LaY3Po4 (Pm-3m)

LaY3Po4 was derived from SmPo (Fm-3m) by replacing Sm by La, then replacing 75% of the La by Y in an ordered pattern.

How was it computed?
Structure relaxed by r2SCAN in our DFT code. Also run on that structure: LDA+SOC (VASP). Relaxed separately: PBEsol (our DFT code) and the machine-learned potential PET-MAD-S 1.6.

Computing times, on virtual CPUs of a shared AMD EPYC server
Method | k-points | One run
r2SCAN (our DFT code) | 6×6×6 | 54 s on 1 CPU
PBEsol (our DFT code) | 6×6×6 | 48 s on 1 CPU
LDA+SOC (VASP) | 6×6×6 | not given
HISS (our DFT code) | 5×5×5 | 45 s on 12 CPUs
PET-MAD-S 1.6 | n/a | under 1 s on 1 CPU
One run is the wall time to compute the 8-atom cell from scratch, at fixed geometry with those k-points, plus any analysis of its bands, orbitals and charges, which differs between methods.

Spin-orbit coupling splits the 6p bands of Po by 2 eV or more, so the gaps, masses and densities of states of a method without it are rough. The density of states is a broadened average over interpolated bands, and can be 20% or more from the value at the Fermi level itself. A review of the runs doubts the density of states from HISS (our DFT code), as the k-mesh, or the interpolation on it, may be too coarse.

Where are the atoms?
The crystal is cubic (Pm-3m). Its primitive cell in extended XYZ format, in Å:
8
Lattice="0 6.4243 0 0 0 -6.4243 -6.4243 0 0" pbc="T T T"
Y -3.212 3.212 -3.212
Y 0 3.212 0
Y 0 0 -3.212
La -3.212 0 0
Po 0 0 0
Po -3.212 0 -3.212
Po -3.212 3.212 0
Po 0 3.212 -3.212

What does the calculation predict?
Property | r2SCAN | PBEsol | LDA+SOC | PET-MAD-S 1.6
Formation energy (eV/atom) | −1.204 | −1.032 | n/a | −1.176
Volume per atom (Å³) | 33.14 | 31.80 | n/a | 32.80
Bulk modulus (GPa) | n/a | 57 | n/a | n/a
Density of states within 0.4 eV of E_F (states/eV per atom) | 0.68 | 0.69 | 0.75 | n/a

It has no band gap in r2SCAN, and the states at the Fermi level are mainly Y d. It has none in HISS either.

What is known of its stability?
At 0 K, r2SCAN finds it unstable, with imaginary vibration at the zone centre (down to 34i cm⁻¹).